Computed properties of BaCaCd2Bi4 (Imma)

This crystal was built from BaMgBi2 (P4/nmm) by replacing 50% of the Ba by Ca in an ordered pattern, then replacing Mg by Cd.

How was it computed?
The geometry is from r2SCAN (VASP, 520 eV cutoff) under symmetry constraints. Single-point runs followed with BEEF-vdW (VASP). Values from PBEsol (VASP) and the machine-learned potential PET-OMAD-S follow a separate relaxation.

Computing times, on virtual CPUs of a shared AMD EPYC server
Method | k-points | One run
r2SCAN (VASP) | 5×5×5 | 5.8 min on 16 CPUs
PBEsol (VASP) | 5×5×5 | 2.9 min on 12 CPUs
BEEF-vdW (VASP) | 5×5×5 | 6.4 min on 8 CPUs
PET-OMAD-S | n/a | under 1 s on 1 CPU
One run is the wall time to compute the 16-atom cell from scratch, at fixed geometry with those k-points, plus any analysis of its bands, orbitals and charges, which differs between methods.

In a related crystal, the density of states within 0.4 eV of E_F still moved on a denser k-mesh. BEEF-vdW is a GGA with nonlocal correlation for dispersion forces, fitted with surface chemistry in mind. The density of states is a broadened average over interpolated bands, and can be 20% or more from the value at the Fermi level itself.

Where are the atoms?
Orthorhombic, Imma (No. 74), with a = 6.575 Å, b = 6.636 Å, c = 23.708 Å
Cd 8f (0.248, 0, 0)
Ca 4e (0, 1/4, 0.6406)
Ba 4e (0, 1/4, 0.1343)
Bi 8g (1/4, 0.014, 3/4), 4e (0, 3/4, 0.0835), 4e (0, 1/4, 0.4185)

What does the calculation predict?
Formation energy (eV/atom): r2SCAN gives −0.559, PBEsol gives −0.486, PET-OMAD-S gives −0.489
Volume per atom (Å³): r2SCAN gives 32.33, PBEsol gives 30.08, PET-OMAD-S gives 30.23
Density of states within 0.4 eV of E_F (states/eV per atom): r2SCAN gives 0.25, PBEsol gives 0.35, BEEF-vdW gives 0.31

It has no band gap in r2SCAN, and the states at the Fermi level are mainly Bi p.

What is known of its stability?
At 0 K, PET-OMAD-S finds a vibration that is very soft or unstable.